Computed properties of MgSiO3 (C2/m)

The starting structure is that of Ga2O3 (C2/m), with Ga replaced by equal parts of Mg and Si in one ordered arrangement.

The geometry is from LDA (VASP, 520 eV cutoff) under symmetry constraints. Single-point runs followed with the hybrid PBE0@PBE (GPAW) and r2SCAN (VASP). Values from the machine-learned potential MACE-MPA-0 follow a separate relaxation.

Computing times, on virtual CPUs of a shared server
Method | k-points | One run
LDA (VASP) | 8×4×8 | not given
r2SCAN (VASP) | 8×4×8 | not given
PBE0@PBE (GPAW) | 5×3×5 | 8 min on 4 CPUs
MACE-MPA-0 | n/a | 1.3 s on 1 CPU
One run is the wall time to compute the 10-atom cell from scratch, at fixed geometry with those k-points, plus any analysis of its bands, orbitals and charges, which differs between methods.

Property | Method and value
Band gap (eV) | LDA gives 4.68, PBE0@PBE gives 7.45, r2SCAN gives 5.55
Formation energy (eV/atom) | LDA gives −3.183, MACE-MPA-0 gives −2.924
Volume per atom (Å³) | LDA gives 9.72, MACE-MPA-0 gives 10.42
Mean static permittivity | LDA gives 7.2
Bulk modulus (GPa) | LDA gives 152, MACE-MPA-0 gives 124
Harmonic-mean electron mass (m_e) | LDA gives 0.441, r2SCAN gives 0.443

In LDA the gap is indirect; the valence edge is mainly O p; the conduction edge is mainly O s and Si s.

A sample of this composition has been made, with a cell that fits R-3 (Reynard et al., 1996).

At 0 K, LDA finds no imaginary vibration at the zone centre.

The crystal is monoclinic (C2/m). Its primitive cell in extended XYZ format, in Å:
10
Lattice="-2.883 0 0 0 -5.5686 0.0001 1.4415 1.1399 6.0532" pbc="T T T"
O -1.442 -4.112 0.227
O 0 -0.317 5.826
O -1.442 -1.561 4.015
O 0 -2.868 2.038
O 0 -0.071 1.813
O -1.442 -4.357 4.24
Mg 0 -3.029 4.116
Mg -1.442 -1.4 1.937
Si -1.442 -0.22 4.936
Si 0 -4.208 1.118

Mg has 6 O at 1.96 to 2.17 Å; Si has 4 O at 1.59 to 1.70 Å.